Relaxed structures: MnFe6PtNi2

The amount of Co in MnFe6PtNi2 was varied, by putting it in place of one Fe atom (next to 4 Fe and 8 Ni) in cells of 20 and 10 atoms. In each cell the atoms and the lattice relaxed.

MnFe6PtNi2 (P4mm), spin-polarized, relaxed in PBEsol (doubtful):
{"group": "P4mm", "cell": {"a": 2.519, "c": 17.854}, "sites": [["Fe", "1a", 0, 0, 0.1034], ["Fe", "1a", 0, 0, 0.2967], ["Fe", "1a", 0, 0, 0.4901], ["Fe", "1a", 0, 0, 0.7107], ["Fe", "1a", 0, 0, 0.8978], ["Fe", "1b", 0.5, 0.5, 0.9998], ["Mn", "1b", 0.5, 0.5, 0.8074], ["Ni", "1b", 0.5, 0.5, 0.1993], ["Ni", "1b", 0.5, 0.5, 0.3937], ["Pt", "1b", 0.5, 0.5, 0.6011]]}

MnFe6PtNi2 (P4mm), spin-polarized, relaxed in HSE06:
{"group": "P4mm", "cell": {"a": 2.698, "c": 17.903}, "sites": [["Fe", "1a", 0, 0, 0.1129], ["Fe", "1a", 0, 0, 0.2965], ["Fe", "1a", 0, 0, 0.4826], ["Fe", "1a", 0, 0, 0.6943], ["Fe", "1a", 0, 0, 0.9153], ["Fe", "1b", 0.5, 0.5, 0.0156], ["Mn", "1b", 0.5, 0.5, 0.8044], ["Ni", "1b", 0.5, 0.5, 0.2039], ["Ni", "1b", 0.5, 0.5, 0.3858], ["Pt", "1b", 0.5, 0.5, 0.5888]]}

Co substituting for Fe (next to 4 Fe and 8 Ni) in MnFe6PtNi2 (P4mm), 8.33% Co, spin-polarized, relaxed in r2SCAN:
20
Lattice="-2.6557 2.6557 0 -2.6557 -2.6557 0 2.6557 0 17.5284" pbc="T T T"
Fe -1.328 -1.328 0.204
Fe -1.328 1.328 0.204
Fe -2.656 0 1.889
Fe 0 0 1.894
Ni -1.328 -1.328 3.497
Ni -1.328 1.328 3.497
Fe -2.656 0 5.163
Co 0 0 5.159
Ni -1.328 -1.328 6.78
Ni -1.328 1.328 6.78
Fe -2.656 0 8.48
Fe 0 0 8.475
Pt -1.328 -1.328 10.389
Pt -1.328 1.328 10.389
Fe -2.656 0 12.29
Fe 0 0 12.291
Mn -1.328 -1.328 14.168
Mn -1.328 1.328 14.168
Fe -2.656 0 16.02
Fe 0 0 16.019

Co substituting for Fe (next to 4 Fe and 8 Ni) in MnFe6PtNi2 (P4mm), 8.33% Co, spin-polarized, relaxed in PBEsol (doubtful):
20
Lattice="-2.5177 2.5177 0 -2.5177 -2.5177 0 2.5177 0 17.8499" pbc="T T T"
Fe -1.259 -1.259 0.001
Fe -1.259 1.259 0.001
Fe -2.518 0 1.855
Fe 0 0 1.853
Ni -1.259 -1.259 3.583
Ni -1.259 1.259 3.583
Fe -2.518 0 5.299
Co 0 0 5.299
Ni -1.259 -1.259 7.012
Ni -1.259 1.259 7.012
Fe -2.518 0 8.744
Fe 0 0 8.747
Pt -1.259 -1.259 10.722
Pt -1.259 1.259 10.722
Fe -2.518 0 12.679
Fe 0 0 12.68
Mn -1.259 -1.259 14.408
Mn -1.259 1.259 14.408
Fe -2.518 0 16.021
Fe 0 0 16.02

Co substituting for Fe (next to 4 Fe and 8 Ni) in MnFe6PtNi2 (P4mm), 16.7% Co, spin-polarized, relaxed in r2SCAN:
10
Lattice="2.6083 0 0 0 2.6083 0 0 0 18.1307" pbc="T T T"
Fe 1.304 1.304 0.224
Fe 0 0 2.05
Ni 1.304 1.304 3.732
Co 0 0 5.391
Ni 1.304 1.304 7.023
Fe 0 0 8.752
Pt 1.304 1.304 10.7
Fe 0 0 12.646
Mn 1.304 1.304 14.571
Fe 0 0 16.498

Co substituting for Fe (next to 4 Fe and 8 Ni) in MnFe6PtNi2 (P4mm), 16.7% Co, spin-polarized, relaxed in PBEsol (doubtful):
10
Lattice="2.5103 0 0 0 2.5103 0 0 0 17.8788" pbc="T T T"
Fe 1.255 1.255 0
Fe 0 0 1.857
Ni 1.255 1.255 3.609
Co 0 0 5.305
Ni 1.255 1.255 7.007
Fe 0 0 8.755
Pt 1.255 1.255 10.737
Fe 0 0 12.702
Mn 1.255 1.255 14.433
Fe 0 0 16.051

Co substituting for Fe (next to 4 Fe and 8 Ni) in MnFe6PtNi2 (P4mm), 16.7% Co, spin-polarized, relaxed in HSE06:
10
Lattice="2.7215 0 0 0 2.7215 0 0 0 17.6003" pbc="T T T"
Fe 1.361 1.361 0.329
Fe 0 0 2.024
Ni 1.361 1.361 3.538
Co 0 0 5.207
Ni 1.361 1.361 6.874
Fe 0 0 8.455
Pt 1.361 1.361 10.297
Fe 0 0 12.185
Mn 1.361 1.361 14.155
Fe 0 0 16.138
